Crystal record: BaSc2HfO6 (P4/mmm)

BaSc2HfO6 was modelled from SrSc2HfO6 (P4/mmm; itself made from LaAlO3 by substitution) by replacing Sr by Ba.

PBE: plane-wave DFT (GPAW), gave the structure
HSEsol: hybrid DFT (VASP), at the PBE geometry
SevenNet-0: machine-learned potential, relaxed for itself

Computing times, on virtual CPUs of a shared Intel Xeon (Granite Rapids) server
Method | k-points | One run
PBE (GPAW) | 6×6×3 | 3.4 min on 4 CPUs
HSEsol (VASP) | 4×4×2 | not given
SevenNet-0 | n/a | under 1 s on 1 CPU
One run is the wall time to compute the 10-atom cell from scratch, at fixed geometry with those k-points, plus any analysis of its bands, orbitals and charges, which differs between methods.

A machine-learned potential finds that this structure, once disturbed, distorts and gains at least 432 meV per atom.

The crystal is tetragonal (P4/mmm). Its primitive cell in JSON:
{"lattice_angstrom": [[3.9998, 0.0, 0.0], [0.0, 3.9998, 0.0], [0.0, 0.0, 8.1973]], "species": ["O", "O", "O", "O", "O", "O", "Sc", "Sc", "Ba", "Hf"], "fractional": [[0.5, 0.0, 0.6934], [0.0, 0.5, 0.6934], [0.0, 0.0, 0.0], [0.5, 0.0, 0.3066], [0.0, 0.5, 0.3066], [0.0, 0.0, 0.5], [0.0, 0.0, 0.7374], [0.0, 0.0, 0.2626], [0.5, 0.5, 0.0], [0.5, 0.5, 0.5]]}

Method | Band gap (eV) | Formation energy (eV/atom) | Volume per atom (Å³) | Harmonic-mean electron mass (m_e)
PBE | 1.56 | −2.845 | 13.11 | 0.608
HSEsol | 2.65 | n/a | n/a | n/a
SevenNet-0 | n/a | −2.908 | 13.15 | n/a

In PBE the gap is indirect; the valence edge is mainly O p; the conduction edge is mainly Hf d. mBJ in the program VASP has no result, as it failed a test of convergence.

At 0 K, SevenNet-0 finds it unstable, with imaginary vibration at the zone centre (down to 283i cm⁻¹).